Crystal record: KNiGaF6 (P312)

This crystal was derived from KCuGaF6 (C2) by replacing Cu by Ni.

Method
The geometry is from r2SCAN (VASP, 520 eV cutoff) under symmetry constraints. Single-point runs followed with the hybrid HSE06 (VASP). Values from PBEsol (GPAW) follow a separate relaxation.

Computing times, on virtual CPUs of a shared AMD EPYC server
Method | k-points | One run
r2SCAN (VASP) | 6×6×5 | not given
PBEsol (GPAW) | 6×6×5 | 5.4 min on 2 CPUs
LAK (VASP) | 6×6×5 | not given
SCAN0 (VASP) | 3×3×3 | not given
HSE06 (VASP) | 3×3×3 | not given
PBEsol+DMFT (w2dynamics) | 8×8×6 | not given
One run is the wall time to compute the 9-atom cell from scratch, at fixed geometry with those k-points, plus any analysis of its bands, orbitals and charges, which differs between methods. DMFT's k-points and times are for primitive cells, which can have fewer atoms, and one run covers its bands and all the iterations of its loop.

Optical values are for the mean permittivity over polarisations, from direct transitions, broadened by 0.1 eV or more, and lack excitons, local fields and phonons. They have a k-mesh of their own (8×8×8), which can leave them a few per cent off. For HSE06 they come from the transitions of r2SCAN, all moved by the difference between the direct gaps, which can jump by a few tenths of an eV where that gap changes its k-point or its bands. The onset of absorption is not the band gap. In tests on known crystals, it was typically 23% too low in PBEsol and 8% too low in r2SCAN, but 9% too high with the hybrid HSE06. Where d or f shells are partly filled, semilocal DFT can put their empty levels several eV too low, or make an insulator a metal, and the spectrum is then far off. In tests on transparent crystals, the index at 589 nm was typically 11% too high in PBEsol and 6% too high in r2SCAN, and 3 or 4% off with the hybrid HSE06. The spins were started parallel, and another order may lie lower.

Structure
data_KNiGaF6
_symmetry_space_group_name_H-M 'P312'
_symmetry_Int_Tables_number 149
_cell_length_a 5.204
_cell_length_b 5.204
_cell_length_c 5.698
_cell_angle_alpha 90
_cell_angle_beta 90
_cell_angle_gamma 120
loop_
_atom_site_label
_atom_site_fract_x
_atom_site_fract_y
_atom_site_fract_z
F1 0.6338 0.0142 0.3127
K1 0 0 0
Ni1 0.3333 0.6667 0.5
Ga1 0.6667 0.3333 0.5

K has 6 F at 2.64 Å; Ga has 6 F at 1.91 Å; Ni has 6 F at 2.01 Å.

Properties
Property | r2SCAN | HSE06 | PBEsol
Band gap (eV) | 3.54 | 6.60 | 1.71
Formation energy (eV/atom) | −2.767 | n/a | −2.390
Spin moment per atom (μB) | 0.22 | 0.22 | 0.22
Volume per atom (Å³) | 14.85 | n/a | 14.98
Onset of strong absorption (10 per μm), in eV | 6.28 | 9.31 | 4.95
Reflectance at 589 nm (%) | 3.1 | 2.3 | 3.9

In r2SCAN the valence edge is mainly Ni d; the conduction edge is mainly Ni d. The Bethe-Salpeter method HSE06+BSE in the program VASP has no result, as its attraction between an electron and a hole came out nearly as large as the gap, or larger. Dynamical mean-field theory (PBEsol+DMFT in w2dynamics; U = 8.9 eV and J = 0.93 eV on Ni d; a static U of 12 eV on F p) describes the paramagnet at 600 K. Such results depend on U and J. The paramagnet is an insulator, but the Monte Carlo doesn't settle the size of its gap. It has unscreened d moments of up to 1.9 μB.

Stability
At 0 K, the machine-learned potential PET-OMat-S finds no imaginary vibration in a supercell of 72 atoms.